Orthorhombic TiTaW from first principles

The starting structure is that of TaV2 (Fd-3m), with V replaced by equal parts of Ti and W in one ordered arrangement.

Method
The geometry is from PBEsol (our DFT code, 420 eV cutoff) under symmetry constraints. Values from the machine-learned potential SevenNet-l3i5 follow a separate relaxation.

Computing times, on virtual CPUs of a shared Intel Xeon (Granite Rapids) server
Method | k-points | One run
PBEsol (our DFT code) | 9×9×9 | 72 s on 1 CPU
MS2 (VASP) | 9×9×9 | not given
SevenNet-l3i5 | n/a | under 1 s on 1 CPU
One run is the wall time to compute the 6-atom cell from scratch, at fixed geometry with those k-points, plus any analysis of its bands, orbitals and charges, which differs between methods.

The density of states is a broadened average over interpolated bands, and can be 20% or more from the value at the Fermi level itself. The k-mesh alone can make changes of about 3% in the density of states, so its trend here is hardly resolved.

Structure
The crystal is orthorhombic (Imma). Its primitive cell in POSCAR format:
TiTaW
1.0
3.6815 2.6339 2.574
3.6815 -2.6339 -2.574
-3.6815 2.6339 -2.574
Ti Ta W
2 2 2
Direct
0 0.5 0.5
0.5 0.5 0
0.8748 0.1248 0.75
0.1252 0.8752 0.25
0.5 0.5 0.5
0.5 0 0

Properties
Property | Method and value
Formation energy (eV/atom) | PBEsol gives −0.011, SevenNet-l3i5 gives −0.079
Volume per atom (Å³) | PBEsol gives 16.64, SevenNet-l3i5 gives 17.10
Bulk modulus (GPa) | PBEsol gives 211, SevenNet-l3i5 gives 185
Density of states at E_F (states/eV per atom) | PBEsol gives 0.93
Shear modulus (GPa) | PBEsol gives 67, SevenNet-l3i5 gives 54
Highest phonon at Γ (cm⁻¹) | PBEsol gives 402, SevenNet-l3i5 gives 299

It has no band gap in PBEsol.

Stability
At 0 K, PBEsol finds no imaginary vibration at the zone centre.